Relaxed structures: RuCuAl

In RuCuAl, every Ru atom was replaced by Co or Pt. Each began in the structure of RuCuAl, and the atoms and the lattice relaxed within its symmetry.

RuCuAl (Imma), spin-polarized, relaxed in PBEsol (Quantum ESPRESSO):
{"group": "Imma", "cell": {"a": 4.62, "b": 4.983, "c": 6.616}, "sites": [["Al", "4b", 0, 0, 0.5], ["Cu", "4d", 0.25, 0.25, 0.75], ["Ru", "4e", 0, 0.25, 0.1182]]}

CoCuAl (Imma), spin-polarized, unstable to distortion according to a learned potential, relaxed in PBEsol (Quantum ESPRESSO):
{"group": "Imma", "cell": {"a": 4.572, "b": 4.991, "c": 6.42}, "sites": [["Al", "4b", 0, 0, 0.5], ["Co", "4e", 0, 0.25, 0.1236], ["Cu", "4d", 0.25, 0.25, 0.75]]}

PtCuAl (Imma), unstable to distortion according to a learned potential, relaxed in PBEsol (Quantum ESPRESSO):
{"group": "Imma", "cell": {"a": 4.695, "b": 5.199, "c": 6.509}, "sites": [["Al", "4b", 0, 0, 0.5], ["Cu", "4d", 0.25, 0.25, 0.75], ["Pt", "4e", 0, 0.25, 0.1227]]}

PtCuAl (Imma), held on the lattice of RuCuAl, relaxed in PBEsol (Quantum ESPRESSO):
{"group": "Imma", "cell": {"a": 4.62, "b": 4.983, "c": 6.615}, "sites": [["Al", "4b", 0, 0, 0.5], ["Cu", "4d", 0.25, 0.25, 0.75], ["Pt", "4e", 0, 0.25, 0.1234]]}
